Trigonal ScY6GaN8 from first principles

ScY6GaN8 was derived from ScIn6GaN8 (P3m1; itself made from InN by substitution) by replacing In by Y.

VASP relaxed the cell in r2SCAN, with PBE PAW potentials (N, Sc_sv, Ga_d, Y_sv), a 520 eV cutoff, Gaussian smearing of 0.02 eV. That geometry also served for the hybrid HSE06 (VASP).

Computing times, on virtual CPUs of a shared Intel Xeon server
Method | k-points | One run
r2SCAN (VASP) | 9×9×1 | 5 min on 2 CPUs
mBEEF (VASP) | 9×9×1 | 9.4 min on 1 CPU
revTPSS (VASP) | 9×9×1 | 58 min on 1 CPU
SOGGA11-X (VASP) | 4×4×1 | 7.4 min on 12 CPUs
HSE06 (VASP) | 4×4×1 | 7.9 min on 12 CPUs
One run is the wall time to compute the 16-atom cell from scratch, at fixed geometry with those k-points, plus any analysis of its bands, orbitals and charges, which differs between methods. Semilocal runs correct the energies, forces and stresses of SOGGA11-X (VASP) and HSE06 (VASP) for a coarse k-mesh, and a single run's time leaves them out.

The cell's proportions changed by 33% as it relaxed. A machine-learned potential finds that this structure, once disturbed, distorts and gains at least 11 meV per atom. Optical values are for the mean permittivity over polarisations, from direct transitions, broadened by 0.1 eV or more, and lack excitons, local fields and phonons. They have a k-mesh of their own (12×12×2), which can leave them a few per cent off. For HSE06 they come from the transitions of r2SCAN, all moved by the difference between the direct gaps, which can jump by a few tenths of an eV where that gap changes its k-point or its bands. The onset of absorption is not the band gap. In tests on known crystals, it was typically 23% too low in PBEsol and 8% too low in r2SCAN, but 9% too high with the hybrid HSE06. The HSE06 k-mesh is coarse, which can put its gap about 0.05 eV off.

data_ScY6GaN8
_symmetry_space_group_name_H-M 'P3m1'
_symmetry_Int_Tables_number 156
_cell_length_a 3.95
_cell_length_b 3.95
_cell_length_c 19.058
_cell_angle_alpha 90
_cell_angle_beta 90
_cell_angle_gamma 120
loop_
_atom_site_label
_atom_site_fract_x
_atom_site_fract_y
_atom_site_fract_z
N1 0.3333 0.6667 0.2433
N2 0 0 0.1099
N3 0.3333 0.6667 0.4823
N4 0 0 0.3633
N5 0.3333 0.6667 0.733
N6 0 0 0.6176
N7 0.3333 0.6667 0.9823
N8 0 0 0.85
Sc1 0.3333 0.6667 0.3628
Ga1 0 0 0.7327
Y1 0.3333 0.6667 0.1103
Y2 0 0 0.9807
Y3 0 0 0.2408
Y4 0.3333 0.6667 0.6164
Y5 0 0 0.4848
Y6 0.3333 0.6667 0.8496

At 0 K, the machine-learned potential SevenNet-0+D3(BJ) finds no imaginary vibration in a supercell of 64 atoms.

Property | Method and value
Band gap (eV) | r2SCAN gives 1.42, HSE06 gives 2.05
Formation energy (eV/atom) | r2SCAN gives −1.662
Volume per atom (Å³) | r2SCAN gives 16.09
Onset of strong absorption (10 per μm), in eV | r2SCAN gives 2.71, HSE06 gives 3.19

In r2SCAN the valence edge is mainly N p. SOGGA11-X typically makes a semiconductor's gap 1.6 eV too wide. The hybrid SOGGA11-X in the program VASP disagrees on the band gap, giving 3.79 eV.